Triclinic Li2Mn5Si4O14 from first principles

The starting structure is that of Li2Cu5Si4O14 (P-1), with Cu replaced by Mn.

VASP relaxed the atoms and the lattice in PBE+U, with PBE PAW potentials (Li_sv, O, Si, Mn_pv), a 520 eV cutoff, Gaussian smearing of 0.05 eV, U = 3.9 eV on Mn d and 4×4×3 k-points along the computed cell's own vectors. r2SCAN was run once at that geometry, with no U, from the same starting spins. The spins are collinear and spin–orbit coupling is left out, so no moment has an orbital part. An atom's moment is the part within a sphere round it, so the atoms' moments needn't add up to the cell's. In a test, such moments on V to Ni lay typically 0.2 to 0.4 μB from measured ordered moments. In a test, a search of spin orders like the one below ended with antiparallel spins for three in four known antiferromagnets, and with parallel ones for seven in eight ferromagnets.

Computing times, on virtual CPUs of a shared Intel Xeon server
Method | k-points | Work | Runs | Total CPU time
PBE+U (VASP) | 4×4×3 | 1 cell of 25 atoms, relaxed | 14 | 7.8 h
r2SCAN (VASP) | 4×4×3 | 1 cell of 25 atoms, fixed geometry | 1 | 83 min
A total includes any relaxation, mostly from another method's geometry, and further runs for band edges, spin states, other properties or references, whose cells and meshes can differ.

The PBE+U formation energy is against the pure elements, each relaxed by the same method but with no U on Mn. It includes the fitted corrections of Wang et al. (2021) that the Materials Project uses: −0.687 eV for each O and −1.668 eV for each Mn. In a test on known compounds, such values lay typically 0.05 eV per atom from measured enthalpies, and over 0.18 in one case of ten. It doesn't show whether the crystal is stable against other compounds.

The crystal is triclinic (P1). Its 25-atom cell in fractional coordinates:
a, b, c = 5.55, 7.611, 8.017 Å; α, β, γ = 66.76°, 94.18°, 76.33°
Li 0.2131 0.8919 0.4693
Li 0.7648 0.0983 0.5462
O 0.8763 0.8235 0.5694
O 0.2952 0.7632 0.9985
O 0.5641 0.3094 0.2797
O 0.0375 0.8176 0.2751
O 0.5338 0.9712 0.2547
O 0.4177 0.6872 0.7195
O 0.7103 0.5886 0.4264
O 0.3002 0.407 0.5636
O 0.9721 0.1909 0.7268
O 0.702 0.2475 0.9989
O 0.2011 0.3097 0.0247
O 0.1129 0.1707 0.4306
O 0.7916 0.6671 0.9731
O 0.4694 0.0236 0.7355
Si 0.204 0.2093 0.6085
Si 0.4943 0.2137 0.1373
Si 0.5034 0.7825 0.8592
Si 0.7987 0.7892 0.386
Mn 0.9 0.3773 0.18
Mn 0.0884 0.6255 0.8292
Mn 0.6321 0.4234 0.6996
Mn 0.3663 0.5804 0.2945
Mn 0.0508 0.0311 0.0137

Spin moments in μB, in the same order of atoms:
PBE+U: 0.00 0.00 −0.02 −0.02 0.01 0.00 0.00 0.00 0.00 0.00 0.03 0.06 0.02 0.02 0.00 0.00 0.01 0.00 0.00 0.00 4.60 −4.60 4.62 −4.61 4.63
r2SCAN: 0.00 0.00 −0.04 −0.03 0.02 0.00 0.00 0.00 0.00 0.01 0.05 0.08 0.03 0.03 0.00 0.00 0.01 0.00 0.00 0.00 4.51 −4.51 4.53 −4.52 4.56

Property | Method and value
Net spin moment of the 25-atom cell | PBE+U gives 5.00 μB, r2SCAN gives 5.00 μB
Formation energy | PBE+U gives −2.681 eV/atom
Volume | PBE+U gives 11.88 Å³ per atom

In PBE+U the state given has antiparallel spins that don't cancel, and a gap at the computed k-points. Its spins started with sizes of 5 μB on Mn. The crystal was first relaxed from a start with parallel spins, and two other patterns of signs were then tried at that geometry. The lower lay 20 meV per atom of Mn below the first state, so it was relaxed in its turn and is the one given. The first had parallel spins, with a net moment of 25.00 μB for this cell. An order that wasn't tried may lie lower. The relaxation kept the symmetry of the atoms and their starting spins. Any distortions of under 0.02 Å were then averaged out. The crystal started in the space group P-1 and ended in P1. That change may belong to this one state at 0 K, and need not be seen in a sample.